Relaxed structures: ZrMnFeP2

One point defect at a time was put into ZrMnFeP2: P vacancy; Mn vacancy; P-on-Mn antisite. The perfect cell has 25 atoms. Its lattice was held, and the atoms relaxed.

ZrMnFeP2 (I-4m2), relaxed in PBEsol:
{"group": "I-4m2", "cell": {"a": 3.749, "c": 9.026}, "sites": [["Fe", "2c", 0, 0.5, 0.25], ["Mn", "2d", 0, 0.5, 0.75], ["P", "4e", 0, 0, 0.3715], ["Zr", "2a", 0, 0, 0]]}

A neutral P vacancy in ZrMnFeP2 (I-4m2), 25-atom cell, spin-polarized, relaxed in PBEsol:
24
Lattice="-1.8745 5.6234 4.5128 -5.6234 -1.8745 4.5128 5.6234 1.8745 4.5128" pbc="T T T"
Fe 0.003 1.904 2.246
Mn -1.874 0 2.263
P 0.013 0.014 3.335
Zr -5.616 -1.83 4.534
Zr 1.867 1.83 4.534
Zr -1.906 1.855 4.538
P 0 3.749 5.508
P -3.75 -0.003 5.669
P 0.001 0.003 5.669
P -3.755 3.746 5.667
P 3.755 3.752 5.667
Mn -0.018 1.902 6.748
Mn 0.018 5.595 6.748
Fe -1.874 0 6.773
Fe -1.885 3.744 6.755
Fe 1.885 3.754 6.755
Mn -3.941 1.869 6.888
P 1.861 1.86 7.848
P -1.908 1.883 7.864
P 1.908 5.615 7.864
Zr 0 3.749 8.997
Zr -3.717 3.768 9.051
Fe -0.003 5.594 11.271
Mn -1.683 3.754 11.4

A neutral Mn vacancy in ZrMnFeP2 (I-4m2), 25-atom cell, relaxed in PBEsol:
{"group": "I-4", "cell": {"a": 8.383, "c": 9.026}, "sites": [["Fe", "2d", 0, 0.5, 0.75], ["Fe", "8g", 0.0998, 0.1987, 0.2528], ["Mn", "8g", 0.1033, 0.199, 0.7507], ["P", "4e", 0, 0, 0.3728], ["P", "8g", 0.0939, 0.6894, 0.1349], ["P", "8g", 0.0996, 0.7016, 0.8715], ["Zr", "2a", 0, 0, 0], ["Zr", "8g", 0.0997, 0.696, 0.4996]]}

A neutral P-on-Mn antisite in ZrMnFeP2 (I-4m2), 25-atom cell, relaxed in PBEsol:
{"group": "I-4", "cell": {"a": 8.383, "c": 9.026}, "sites": [["Fe", "2d", 0, 0.5, 0.75], ["Fe", "8g", 0.0976, 0.2064, 0.2558], ["Mn", "8g", 0.097, 0.1997, 0.7447], ["P", "2c", 0, 0.5, 0.25], ["P", "4e", 0, 0, 0.3758], ["P", "8g", 0.1017, 0.7031, 0.8674], ["P", "8g", 0.1077, 0.7195, 0.1178], ["Zr", "2a", 0, 0, 0], ["Zr", "8g", 0.0949, 0.6865, 0.4959]]}
